Pd3NiSi4 (R3)

Pd3NiSi4 was built from Co3NiSi4 (R3; itself made from CoSi by substitution) by replacing Co by Pd.

Method
VASP relaxed the cell in PBEsol, with PBE PAW potentials (Si, Ni, Pd), a 450 eV cutoff, Gaussian smearing of 0.1 eV. A copy was also relaxed with the machine-learned potential MACE-MPA-0.

Computing times, on virtual CPUs of a shared server
Method | k-points | One run
PBEsol (VASP) | 9×9×9 | 4.1 min on 2 CPUs
MACE-MPA-0 | n/a | under 1 s on 1 CPU
One run is the wall time to compute the 8-atom cell from scratch, at fixed geometry with those k-points, plus any analysis of its bands, orbitals and charges, which differs between methods.

The density of states is a broadened average over interpolated bands, and can be 20% or more from the value at the Fermi level itself. The properties listed below are for a state with no moment on Ni.

Structure
The crystal is trigonal (R3). Its primitive cell in JSON:
{"lattice_angstrom": [[1.9554, 3.3868, 2.6853], [-3.9107, 0.0, 2.6853], [1.9554, -3.3868, 2.6853]], "species": ["Si", "Si", "Si", "Si", "Pd", "Pd", "Pd", "Ni"], "fractional": [[0.346, 0.8542, 0.1702], [0.642, 0.642, 0.642], [0.1702, 0.346, 0.8542], [0.8542, 0.1702, 0.346], [0.6571, 0.1499, 0.8388], [0.8388, 0.6571, 0.1499], [0.1499, 0.8388, 0.6571], [0.3418, 0.3418, 0.3418]]}

Stability
At 0 K, MACE-MPA-0 finds no imaginary vibration in a supercell of 64 atoms.

Properties
Property | Method and value
Formation energy (eV/atom) | PBEsol gives −0.436, MACE-MPA-0 gives −0.390
Volume per atom (Å³) | PBEsol gives 13.34, MACE-MPA-0 gives 13.45
Bulk modulus (GPa) | MACE-MPA-0 gives 138
Density of states at E_F (states/eV per atom) | PBEsol gives 0.35

It has no band gap in PBEsol, and the states at the Fermi level are mainly Pd d and Ni d.